Computed properties of Co2Fe3Sn3 (Pmmm)

Co2Fe3Sn3 was derived from Mn2Fe3Ga3 (Pmmm) by replacing Ga by Sn, then replacing Mn by Co.

The geometry is from PBEsol (VASP, 500 eV cutoff) under symmetry constraints. Single-point runs followed with r2SCAN (VASP) and mBEEF (VASP).

Computing times, on virtual CPUs of a shared Intel Xeon server
Method | k-points | One run
PBEsol (VASP) | 10×10×5 | not given
r2SCAN (VASP) | 10×10×5 | not given
mBEEF (VASP) | 10×10×5 | not given
PBEsol+DMFT (w2dynamics) | 12×8×4 | 12 min on 16 CPUs
One run is the wall time to compute the 8-atom cell from scratch, at fixed geometry with those k-points, plus any analysis of its bands, orbitals and charges, which differs between methods. DMFT's k-points and times are for primitive cells, which can have fewer atoms, and one run covers its bands and all the iterations of its loop.

The cell's proportions changed by 29% as it relaxed. mBEEF is a meta-GGA that was fitted to molecules, solids and adsorption together. The density of states is a broadened average over interpolated bands, and can be 20% or more from the value at the Fermi level itself. The spins were started parallel, and another order may lie lower.

The crystal is orthorhombic (Pmmm). Its primitive cell in JSON:
{"lattice_angstrom": [[3.1242, 0.0, 0.0], [0.0, 4.1611, 0.0], [0.0, 0.0, 8.5433]], "species": ["Co", "Co", "Fe", "Fe", "Fe", "Sn", "Sn", "Sn"], "fractional": [[0.0, 0.0, 0.2308], [0.0, 0.0, 0.7692], [0.5, 0.0, 0.0], [0.0, 0.5, 0.0], [0.0, 0.5, 0.5], [0.5, 0.0, 0.5], [0.5, 0.5, 0.2373], [0.5, 0.5, 0.7627]]}

Method | Formation energy (eV/atom) | Spin moment per atom (μB) | Volume per atom (Å³) | Density of states at E_F (states/eV per atom)
PBEsol | 0.104 | 0.82 | 13.88 | 0.74
r2SCAN | n/a | 1.06 | n/a | 0.69
mBEEF | n/a | 1.05 | n/a | 0.59

It has no band gap in PBEsol, and the states at the Fermi level are mainly Fe d and Co d. The machine-learned potential SevenNet-0 has no result, as it relaxes the crystal to another structure. Dynamical mean-field theory (PBEsol+DMFT in w2dynamics; U = 7.3 eV and J = 0.88 eV on Co d; U = 6.6 eV and J = 0.82 eV on Fe d) describes the paramagnet at 600 K. Such results depend on U and J. The paramagnet is a bad metal, in which d electrons of Fe scatter too strongly to form quasiparticles, so it has no mass enhancement. It has unscreened d moments of up to 2.5 μB.

In PBEsol it is unstable against its elements.